Relaxed structures: YScInAlO6

A uniaxial stress strained YScInAlO6 along [1-100]. Positive strain is tensile. Indices refer to the conventional cell of the ordered crystal (R3). The atoms and the rest of the lattice relaxed, so that the only stress is the imposed one.

YScInAlO6 (R3), -1.5% uniaxial strain along [1-100], relaxed in PBE (VASP):
10
Lattice="-1.5341 -4.7683 -2.7102 3.0842 -4.7822 0.0154 -1.5337 -4.7855 2.7403" pbc="T T T"
O -0.079 -8.392 -1.702
O 1.528 -5.904 -1.221
O -1.792 -5.902 -0.715
Sc 0.026 -12.349 0.035
Al 0.005 -9.348 0.03
In 0.014 -5.091 0.026
Y -0.01 -2.003 0.012
O 1.517 -8.396 0.808
O -1.408 -8.394 0.976
O 0.28 -5.902 1.977

YScInAlO6 (R3), +1.5% uniaxial strain along [1-100], relaxed in PBE (VASP):
10
Lattice="-1.5928 -4.7551 -2.7031 3.1663 -4.7403 -0.0147 -1.5922 -4.738 2.6727" pbc="T T T"
O -0.111 -8.332 -1.731
O 1.56 -5.86 -1.223
O -1.87 -5.863 -0.74
Sc -0.029 -12.261 -0.034
Al -0.006 -9.274 -0.03
In -0.015 -5.069 -0.027
Y 0.01 -1.983 -0.013
O 1.551 -8.331 0.747
O -1.473 -8.332 0.906
O 0.29 -5.862 1.919

YScInAlO6 (R3), +3% uniaxial strain along [1-100], relaxed in PBE (VASP):
10
Lattice="-1.6247 -4.7524 -2.6995 3.2054 -4.7212 -0.0288 -1.6226 -4.7182 2.6381" pbc="T T T"
O -0.129 -8.305 -1.743
O 1.573 -5.842 -1.224
O -1.911 -5.848 -0.755
Sc -0.061 -12.225 -0.069
Al -0.013 -9.245 -0.059
In -0.033 -5.062 -0.054
Y 0.019 -1.974 -0.027
O 1.565 -8.305 0.719
O -1.509 -8.308 0.871
O 0.291 -5.846 1.888

YScInAlO6 (R3), +3% uniaxial strain along [1-100], other dimensions held, relaxed in PBE (VASP):
10
Lattice="-1.6097 -4.7601 -2.7069 3.2194 -4.7601 0 -1.6097 -4.7601 2.7069" pbc="T T T"
O -0.101 -8.352 -1.716
O 1.595 -5.873 -1.21
O -1.892 -5.879 -0.726
Sc -0.018 -12.296 0.004
Al 0.009 -9.305 -0.002
In -0.009 -5.09 -0.012
Y 0.015 -1.987 -0.012
O 1.589 -8.362 0.782
O -1.492 -8.364 0.943
O 0.303 -5.893 1.95
